Relaxed structures: Lu2Si2O7

The amount of Rh in Lu2Si2O7 was varied, by putting it in place of one Si atom in cells of 33 and 22 atoms. In each cell the atoms and the lattice relaxed.

Rh substituting for Si in Lu2Si2O7 (C2/m), 16.7% Rh, spin-polarized, relaxed in HSE06:
33
Lattice="-5.727 0.0212 -4.7678 -4.3194 -4.471 4.7915 -4.3201 4.4301 4.753" pbc="T T T"
Rh -4.258 0.082 -2.81
O -6.108 0.384 -2.267
Si -7.66 0.078 -1.977
O -7.95 -1.272 -1.103
O -8.144 1.368 -1.082
O -3.829 -0.049 -1.016
Lu -6.681 -2.695 -0.121
Lu -6.693 2.657 -0.15
O -8.66 -3.049 0.679
O -8.66 3.016 0.861
O -5.344 -1.385 1.09
O -5.365 1.333 1.071
O -9.564 -0.029 1.379
O -2.77 -0.018 1.401
Si -5.64 -0.022 1.949
O -7.201 -0.039 2.344
Si -8.75 -0.043 2.792
O -11.584 -0.051 3.385
O -4.852 -0.019 3.372
O -5.709 -3.131 3.735
O -9.004 -1.375 3.719
O -9.012 1.287 3.716
O -5.686 3.069 3.727
Lu -4.356 -1.686 4.716
Lu -4.361 1.64 4.748
Lu -7.673 -2.777 4.916
Lu -7.666 2.68 4.89
O -6.304 -1.365 5.833
O -6.306 1.289 5.869
O -10.812 -0.055 6.278
Si -6.648 -0.052 6.735
O -8.28 -0.058 6.99
Si -9.797 -0.059 7.62

Rh substituting for Si in Lu2Si2O7 (C2/m), 16.7% Rh, spin-polarized, relaxed in PBEsol:
33
Lattice="-5.7081 0.0194 -4.7643 -4.3053 -4.4462 4.7866 -4.3028 4.4016 4.7474" pbc="T T T"
Rh -4.249 0.077 -2.797
O -6.084 0.46 -2.224
Si -7.643 0.079 -1.973
O -7.918 -1.28 -1.092
O -8.146 1.375 -1.086
O -3.823 -0.047 -1
Lu -6.665 2.618 -0.163
Lu -6.659 -2.691 -0.1
O -8.645 -3.048 0.652
O -8.625 2.988 0.832
O -5.314 -1.4 1.09
O -5.329 1.341 1.066
O -9.549 -0.036 1.364
O -2.761 -0.028 1.386
Si -5.605 -0.023 1.945
O -7.177 -0.031 2.326
Si -8.73 -0.044 2.784
O -11.513 -0.06 3.391
O -4.818 -0.023 3.377
O -5.704 -3.102 3.728
O -8.966 -1.38 3.722
O -8.99 1.295 3.71
O -5.683 3.028 3.726
Lu -4.344 -1.683 4.709
Lu -4.352 1.633 4.748
Lu -7.644 -2.756 4.902
Lu -7.64 2.651 4.874
O -6.266 -1.376 5.824
O -6.277 1.294 5.865
O -10.774 -0.075 6.249
Si -6.608 -0.057 6.734
O -8.245 -0.069 6.987
Si -9.77 -0.069 7.608

Rh substituting for Si in Lu2Si2O7 (C2/m), 16.7% Rh, spin-polarized, relaxed in r2SCAN:
33
Lattice="-5.7276 0.0228 -4.762 -4.3206 -4.4583 4.7882 -4.3155 4.401 4.7395" pbc="T T T"
Rh -4.269 0.095 -2.799
O -6.114 0.481 -2.232
Si -7.664 0.09 -1.975
O -7.925 -1.264 -1.102
O -8.178 1.376 -1.093
O -3.85 -0.059 -0.995
Lu -6.687 2.621 -0.168
Lu -6.678 -2.692 -0.109
O -8.669 -3.041 0.646
O -8.651 2.974 0.866
O -5.332 -1.399 1.098
O -5.356 1.326 1.069
O -9.566 -0.043 1.367
O -2.754 -0.03 1.388
Si -5.634 -0.03 1.947
O -7.199 -0.047 2.328
Si -8.747 -0.057 2.778
O -11.57 -0.071 3.383
O -4.847 -0.026 3.37
O -5.726 -3.123 3.723
O -8.994 -1.389 3.709
O -9.012 1.272 3.703
O -5.692 3.036 3.712
Lu -4.365 -1.69 4.704
Lu -4.367 1.629 4.747
Lu -7.673 -2.773 4.908
Lu -7.663 2.642 4.872
O -6.296 -1.377 5.824
O -6.299 1.276 5.867
O -10.797 -0.081 6.248
Si -6.641 -0.068 6.731
O -8.271 -0.074 6.985
Si -9.795 -0.081 7.596

Rh substituting for Si in Lu2Si2O7 (C2/m), 25% Rh, spin-polarized, relaxed in HSE06:
22
Lattice="6.6347 0 -0.019 -2.3442 -4.5663 -4.6618 -2.3442 4.5663 -4.6618" pbc="T T T"
O -1.218 0 -7.922
Rh -3.291 0 -7.601
O 1.353 0 -7.429
Si -0.07 0 -6.675
O -0.338 -1.333 -5.765
O 3.661 0 -5.816
O -0.338 1.333 -5.765
O 2.971 -3.225 -5.632
O 2.971 3.225 -5.632
Lu 0.99 -2.734 -4.741
Lu 0.99 2.734 -4.741
Lu 4.274 -1.713 -4.635
Lu 4.274 1.713 -4.635
O 2.299 -1.356 -3.617
O 2.299 1.356 -3.617
O -0.856 -2.784 -3.545
O -0.856 2.784 -3.545
O 4.717 0 -3.273
Si 2.028 0 -2.736
O 0.472 0 -2.319
Si 5.563 0 -1.881
O 2.785 0 -1.286

Rh substituting for Si in Lu2Si2O7 (C2/m), 25% Rh, spin-polarized, relaxed in PBEsol:
22
Lattice="6.6105 0 -0.0136 -2.3395 -4.5354 -4.6551 -2.3395 4.5354 -4.6551" pbc="T T T"
O -1.213 0 -7.922
Rh -3.279 0 -7.599
O 1.343 0 -7.452
Si -0.071 0 -6.661
O 3.644 0 -5.791
O -0.346 -1.34 -5.747
O -0.346 1.34 -5.747
O 2.948 -3.189 -5.616
O 2.948 3.189 -5.616
Lu 0.981 -2.716 -4.721
Lu 0.981 2.716 -4.721
Lu 4.255 -1.71 -4.631
Lu 4.255 1.71 -4.631
O 2.298 -1.367 -3.611
O 2.298 1.367 -3.611
O -0.85 -2.728 -3.514
O -0.85 2.728 -3.514
O 4.666 0 -3.274
Si 2.034 0 -2.731
O 0.465 0 -2.332
Si 5.528 0 -1.88
O 2.78 0 -1.265

Rh substituting for Si in Lu2Si2O7 (C2/m), 25% Rh, spin-polarized, relaxed in r2SCAN:
22
Lattice="6.6399 0 -0.0144 -2.3493 -4.5417 -4.6534 -2.3493 4.5417 -4.6534" pbc="T T T"
O -1.21 0 -7.919
Rh -3.293 0 -7.594
O 1.345 0 -7.436
Si -0.073 0 -6.667
O -0.348 -1.333 -5.756
O 3.65 0 -5.786
O -0.348 1.333 -5.756
O 2.964 -3.202 -5.619
O 2.964 3.202 -5.619
Lu 0.989 -2.714 -4.728
Lu 0.989 2.714 -4.728
Lu 4.273 -1.713 -4.623
Lu 4.273 1.713 -4.623
O 2.304 -1.357 -3.602
O 2.304 1.357 -3.602
O -0.847 -2.735 -3.52
O -0.847 2.735 -3.52
O 4.71 0 -3.267
Si 2.027 0 -2.724
O 0.467 0 -2.322
Si 5.563 0 -1.88
O 2.778 0 -1.27
